Relaxed structures: Ga2Al3B3N8

In Ga2Al3B3N8, a fraction x of the Ga atoms was replaced by In. Every composition used one cell of 16 atoms with 2 of these sites, and the atoms and the lattice relaxed.

Ga2Al3B3N8 (Pm), relaxed in rev-vdW-DF2 (CP2K):
{"group": "Pm", "cell": {"a": 5.173, "b": 2.93, "c": 9.527, "beta": 90.04}, "sites": [["Al", "1a", 0.839, 0, 0.999], ["Al", "1b", 0.3189, 0.5, 0.9959], ["Al", "1b", 0.3238, 0.5, 0.4979], ["B", "1a", 0.1454, 0, 0.2601], ["B", "1a", 0.1598, 0, 0.7478], ["B", "1a", 0.861, 0, 0.5069], ["Ga", "1b", 0.6705, 0.5, 0.2608], ["Ga", "1b", 0.6719, 0.5, 0.739], ["N", "1a", 0.1356, 0, 0.4277], ["N", "1a", 0.1576, 0, 0.9139], ["N", "1a", 0.8755, 0, 0.1931], ["N", "1a", 0.8861, 0, 0.6729], ["N", "1b", 0.2979, 0.5, 0.2024], ["N", "1b", 0.3021, 0.5, 0.6941], ["N", "1b", 0.6592, 0.5, 0.944], ["N", "1b", 0.6958, 0.5, 0.4645]]}

InGaAl3B3N8 (Pm), unstable to distortion according to a learned potential, relaxed in rev-vdW-DF2 (CP2K):
{"group": "Pm", "cell": {"a": 5.298, "b": 2.958, "c": 9.647, "beta": 90.17}, "sites": [["Al", "1a", 0.8409, 0, 0.0071], ["Al", "1b", 0.3171, 0.5, 0.0078], ["Al", "1b", 0.3184, 0.5, 0.4982], ["B", "1a", 0.1436, 0, 0.7448], ["B", "1a", 0.1612, 0, 0.2503], ["B", "1a", 0.8638, 0, 0.4858], ["Ga", "1b", 0.6724, 0.5, 0.2623], ["In", "1b", 0.6632, 0.5, 0.7383], ["N", "1a", 0.134, 0, 0.5723], ["N", "1a", 0.1582, 0, 0.088], ["N", "1a", 0.8921, 0, 0.3226], ["N", "1a", 0.8969, 0, 0.8188], ["N", "1b", 0.2819, 0.5, 0.8027], ["N", "1b", 0.3031, 0.5, 0.3042], ["N", "1b", 0.6567, 0.5, 0.0571], ["N", "1b", 0.6964, 0.5, 0.5197]]}

In2Al3B3N8 (Pm), unstable to distortion according to a learned potential, relaxed in PBEsol (VASP):
{"group": "Pm", "cell": {"a": 5.385, "b": 2.965, "c": 9.664, "beta": 90.05}, "sites": [["Al", "1a", 0.8415, 0, 0.0002], ["Al", "1b", 0.3103, 0.5, 0.0047], ["Al", "1b", 0.3185, 0.5, 0.5019], ["B", "1a", 0.1439, 0, 0.7422], ["B", "1a", 0.1598, 0, 0.2548], ["B", "1a", 0.8725, 0, 0.4907], ["In", "1b", 0.662, 0.5, 0.7415], ["In", "1b", 0.6705, 0.5, 0.2615], ["N", "1a", 0.135, 0, 0.5748], ["N", "1a", 0.1518, 0, 0.0898], ["N", "1a", 0.8994, 0, 0.8136], ["N", "1a", 0.9131, 0, 0.3328], ["N", "1b", 0.2812, 0.5, 0.7999], ["N", "1b", 0.2905, 0.5, 0.3073], ["N", "1b", 0.6506, 0.5, 0.0405], ["N", "1b", 0.6993, 0.5, 0.5238]]}

In2Al3B3N8 (Pm), unstable to distortion according to a learned potential, relaxed in rev-vdW-DF2 (CP2K):
{"group": "Pm", "cell": {"a": 5.424, "b": 2.991, "c": 9.744, "beta": 90.06}, "sites": [["Al", "1a", 0.8417, 0, 0], ["Al", "1b", 0.3108, 0.5, 0.9949], ["Al", "1b", 0.3179, 0.5, 0.4983], ["B", "1a", 0.143, 0, 0.2571], ["B", "1a", 0.1588, 0, 0.7454], ["B", "1a", 0.8734, 0, 0.5097], ["In", "1b", 0.6616, 0.5, 0.2588], ["In", "1b", 0.6703, 0.5, 0.7391], ["N", "1a", 0.1367, 0, 0.4252], ["N", "1a", 0.1519, 0, 0.9108], ["N", "1a", 0.8997, 0, 0.1857], ["N", "1a", 0.9137, 0, 0.6671], ["N", "1b", 0.2805, 0.5, 0.1985], ["N", "1b", 0.2896, 0.5, 0.692], ["N", "1b", 0.6518, 0.5, 0.9605], ["N", "1b", 0.6985, 0.5, 0.4768]]}
